Relaxed structures: ZrS

Films of ZrS with (001) faces were cut to different thicknesses. Each has the bulk's composition, and bare surfaces. The in-plane lattice was held at the bulk's, and all atoms relaxed.

The (001) surface of ZrS (P4/nmm), 5.4 Å film, relaxed in LDA (Quantum ESPRESSO):
4
Lattice="3.5554 0 0 0 3.5554 0 0 0 16.149" pbc="T T F"
S 1.778 0 6.491
Zr 0 1.778 7.09
Zr 1.778 0 9.059
S 0 1.778 9.658

The (001) surface of ZrS (P4/nmm), 10.7 Å film, relaxed in LDA (Quantum ESPRESSO):
8
Lattice="3.5554 0 0 0 3.5554 0 0 0 21.5065" pbc="T T F"
S 1.778 0 6.49
Zr 0 1.778 7.111
Zr 1.778 0 9.131
S 0 1.778 9.617
S 1.778 0 11.889
Zr 0 1.778 12.376
Zr 1.778 0 14.396
S 0 1.778 15.016

The (001) surface of ZrS (P4/nmm), 16.1 Å film, relaxed in LDA (Quantum ESPRESSO):
12
Lattice="3.5554 0 0 0 3.5554 0 0 0 26.8641" pbc="T T F"
S 1.778 0 6.496
Zr 0 1.778 7.13
Zr 1.778 0 9.159
S 0 1.778 9.641
S 1.778 0 11.86
Zr 0 1.778 12.406
Zr 1.778 0 14.458
S 0 1.778 15.004
S 1.778 0 17.223
Zr 0 1.778 17.706
Zr 1.778 0 19.734
S 0 1.778 20.368

The (001) surface of ZrS (P4/nmm), 21.4 Å film, relaxed in LDA (Quantum ESPRESSO):
16
Lattice="3.5554 0 0 0 3.5554 0 0 0 32.2217" pbc="T T F"
S 1.778 0 6.503
Zr 0 1.778 7.127
Zr 1.778 0 9.158
S 0 1.778 9.637
S 1.778 0 11.875
Zr 0 1.778 12.42
Zr 1.778 0 14.483
S 0 1.778 15.013
S 1.778 0 17.209
Zr 0 1.778 17.738
Zr 1.778 0 19.801
S 0 1.778 20.347
S 1.778 0 22.584
Zr 0 1.778 23.063
Zr 1.778 0 25.094
S 0 1.778 25.718
